Relaxed structures: CuCl2

A uniaxial stress strained a sheet of CuCl2 in its plane, at right angles to a shortest lattice vector. Positive strain is tensile. The atoms and the rest of the lattice relaxed, so that the only stress is the imposed one.

A sheet of CuCl2, spin-polarized, relaxed in r2SCAN (VASP):
3
Lattice="3.4482 -1.6517 0 0 3.3035 0 0 0 15.7389" pbc="T T F"
Cl 0.785 1.652 6.51
Cu 0 0 7.869
Cl 2.664 0 9.229

A sheet of CuCl2, spin-polarized, relaxed in PBEsol (VASP):
3
Lattice="3.4136 -1.6392 0 0 3.2784 0 0 0 15.7389" pbc="T T F"
Cl 0.774 1.639 6.522
Cu 0 0 7.869
Cl 2.639 0 9.217

A sheet of CuCl2, -2.4% uniaxial strain in its plane, at right angles to a shortest lattice vector, spin-polarized, relaxed in r2SCAN (VASP):
3
Lattice="3.3639 -1.6553 0 0 3.3106 0 0 0 15.7389" pbc="T T F"
Cl 0.772 1.655 6.501
Cu 0 0 7.869
Cl 2.592 0 9.238

A sheet of CuCl2, -2.4% uniaxial strain in its plane, at right angles to a shortest lattice vector, spin-polarized, relaxed in PBEsol (VASP):
3
Lattice="3.3311 -1.6429 0 0 3.2858 0 0 0 15.7389" pbc="T T F"
Cl 0.762 1.643 6.514
Cu 0 0 7.869
Cl 2.569 0 9.225

A sheet of CuCl2, -1.2% uniaxial strain in its plane, at right angles to a shortest lattice vector, spin-polarized, relaxed in r2SCAN (VASP):
3
Lattice="3.4053 -1.6533 0 0 3.3065 0 0 0 15.7389" pbc="T T F"
Cl 0.778 1.653 6.505
Cu 0 0 7.869
Cl 2.627 0 9.234

A sheet of CuCl2, -1.2% uniaxial strain in its plane, at right angles to a shortest lattice vector, spin-polarized, relaxed in PBEsol (VASP):
3
Lattice="3.3721 -1.641 0 0 3.282 0 0 0 15.7389" pbc="T T F"
Cl 0.768 1.641 6.518
Cu 0 0 7.869
Cl 2.604 0 9.221

A sheet of CuCl2, +1.2% uniaxial strain in its plane, at right angles to a shortest lattice vector, spin-polarized, relaxed in r2SCAN (VASP):
3
Lattice="3.488 -1.6503 0 0 3.3005 0 0 0 15.7389" pbc="T T F"
Cl 0.79 1.65 6.514
Cu 0 0 7.869
Cl 2.698 0 9.225

A sheet of CuCl2, +1.2% uniaxial strain in its plane, at right angles to a shortest lattice vector, spin-polarized, relaxed in PBEsol (VASP):
3
Lattice="3.454 -1.6376 0 0 3.2752 0 0 0 15.7389" pbc="T T F"
Cl 0.78 1.638 6.526
Cu 0 0 7.869
Cl 2.674 0 9.213

A sheet of CuCl2, +2.4% uniaxial strain in its plane, at right angles to a shortest lattice vector, spin-polarized, relaxed in r2SCAN (VASP):
3
Lattice="3.5294 -1.6487 0 0 3.2974 0 0 0 15.7389" pbc="T T F"
Cl 0.796 1.649 6.517
Cu 0 0 7.869
Cl 2.734 0 9.222

A sheet of CuCl2, +2.4% uniaxial strain in its plane, at right angles to a shortest lattice vector, spin-polarized, relaxed in PBEsol (VASP):
3
Lattice="3.495 -1.6361 0 0 3.2721 0 0 0 15.7389" pbc="T T F"
Cl 0.786 1.636 6.53
Cu 0 0 7.869
Cl 2.709 0 9.209

A sheet of CuCl2, +2.4% uniaxial strain in its plane, at right angles to a shortest lattice vector, other dimensions held, spin-polarized, relaxed in r2SCAN (VASP):
3
Lattice="3.5294 -1.6518 0 0 3.3036 0 0 0 15.7389" pbc="T T F"
Cl 0.796 1.652 6.519
Cu 0 0 7.869
Cl 2.733 0 9.22

A sheet of CuCl2, +2.4% uniaxial strain in its plane, at right angles to a shortest lattice vector, other dimensions held, spin-polarized, relaxed in PBEsol (VASP):
3
Lattice="3.495 -1.6392 0 0 3.2784 0 0 0 15.7389" pbc="T T F"
Cl 0.786 1.639 6.532
Cu 0 0 7.869
Cl 2.709 0 9.207
